Ru3Ag2Co2 (C2/m)

Ru3Ag2Co2 was derived from Ru3Rh2Co2 (C2/m; itself made from Co by substitution) by replacing Rh by Ag.

PBEsol: plane-wave DFT (VASP), gave the structure
MACE-MPA-0: machine-learned potential, relaxed for itself
r2SCAN: meta-GGA DFT (VASP), at the PBEsol geometry

Computing times, on virtual CPUs of a shared Intel Xeon server
Method | k-points | One run
PBEsol (VASP) | 13×13×6 | not given
r2SCAN (VASP) | 13×13×6 | not given
MACE-MPA-0 | n/a | under 1 s on 1 CPU
PBEsol+DMFT (w2dynamics) | 14×14×6 | 15 min on 16 CPUs
One run is the wall time to compute the 7-atom cell from scratch, at fixed geometry with those k-points, plus any analysis of its bands, orbitals and charges, which differs between methods. DMFT's k-points and times are for primitive cells, which can have fewer atoms, and one run covers its bands and all the iterations of its loop.

The density of states is a broadened average over interpolated bands, and can be 20% or more from the value at the Fermi level itself. The spins were started parallel, and another order may lie lower.

data_Ru3Ag2Co2
_symmetry_space_group_name_H-M 'C2/m'
_symmetry_Int_Tables_number 12
_cell_length_a 11.748
_cell_length_b 2.653
_cell_length_c 6.497
_cell_angle_alpha 90
_cell_angle_beta 110.77
_cell_angle_gamma 90
loop_
_atom_site_label
_atom_site_fract_x
_atom_site_fract_y
_atom_site_fract_z
Co1 0.1346 0 0.4319
Ru1 0.4438 0 0.3027
Ru2 0 0 0
Ag1 0.718 0 0.1601

Property | Method and value
Formation energy (eV/atom) | PBEsol gives 0.390, MACE-MPA-0 gives 0.400
Spin moment per atom (μB) | PBEsol gives 0.42, r2SCAN gives 0.70
Volume per atom (Å³) | PBEsol gives 13.52, MACE-MPA-0 gives 14.26
Bulk modulus (GPa) | MACE-MPA-0 gives 160
Density of states at E_F (states/eV per atom) | PBEsol gives 1.17, r2SCAN gives 0.98

It has no band gap in PBEsol, and the states at the Fermi level are mainly Ru d and Co d. Dynamical mean-field theory (PBEsol+DMFT in w2dynamics; U = 7.3 eV and J = 0.88 eV on Co d; U = 4.7 eV and J = 0.62 eV on Ru d) describes the paramagnet at 600 K. Such results depend on U and J. The paramagnet is a Fermi liquid. It has a mass enhancement of 1.7 and unscreened d moments of up to 0.7 μB.

At 0 K, MACE-MPA-0 finds no imaginary vibration in a supercell of 28 atoms. In PBEsol it is unstable against its elements.